Computed properties of RhPt2Cu2Ni3 (C2/m)

RhPt2Cu2Ni3 was derived from RhPt2Cu5 (I4/mmm) by replacing 60% of the Cu by Ni in an ordered pattern.

Our DFT code relaxed the cell in r2SCAN, with our DFT code's soft PAW datasets, plane waves to 500 eV, Gaussian smearing of 0.1 eV. That geometry also served for the hybrid HSE06 (our DFT code). A copy was also relaxed with PBEsol (our DFT code) and the machine-learned potential MACE-MPA-0.

Computing times, on virtual CPUs of a shared AMD EPYC server
Method | k-points | One run
r2SCAN (our DFT code) | 9×9×9 | 3.5 min on 1 CPU
r2SCAN (GPAW) | 9×9×9 | not given
PBEsol (our DFT code) | 9×9×9 | 1.7 min on 1 CPU
r2SCAN+rVV10 (our DFT code) | 9×9×9 | 52 s on 2 CPUs
HSE06 (our DFT code) | 7×7×7 | 46 s on 6 CPUs
HISS (our DFT code) | 7×7×7 | 51 s on 6 CPUs
MACE-MPA-0 | n/a | under 1 s on 1 CPU
One run is the wall time to compute the 8-atom cell from scratch, at fixed geometry with those k-points, plus any analysis of its bands, orbitals and charges, which differs between methods.

The properties listed below are for a state with no moment on Ni. HSE06 tends to make a metal's bands too wide and its moments too large, so a GGA is often nearer to measurement. The density of states is a broadened average over interpolated bands, and can be 20% or more from the value at the Fermi level itself.

The crystal is monoclinic (C2/m). Its primitive cell in fractional coordinates:
a, b, c = 5.133, 5.149, 5.175 Å; α, β, γ = 118.4°, 118.29°, 92.54°
Cu 0.5 0.5 0
Cu 0 0.5 0
Ni 0.5 0.5 0.5
Ni 0.5 0 0
Ni 0 0 0.5
Rh 0 0 0
Pt 0.5 0 0.5
Pt 0 0.5 0.5

Method | Formation energy (eV/atom) | Volume per atom (Å³) | Bulk modulus (GPa) | Density of states within 0.4 eV of E_F (states/eV per atom)
r2SCAN | −0.042 | 12.41 | n/a | 1.26
HSE06 | n/a | n/a | n/a | 0.70
PBEsol | −0.044 | 12.25 | n/a | 1.42
MACE-MPA-0 | −0.048 | 12.89 | 200 | n/a

It has no band gap in r2SCAN, and the states at the Fermi level are mainly Ni d and Pt d. It has none in HSE06 or HISS either.

At 0 K, PBEsol finds no imaginary vibration at the zone centre. Its r2SCAN energy of mixing from RhPt2Cu5 and RhPt2Ni5 in the I4/mmm structure is +30 meV/atom.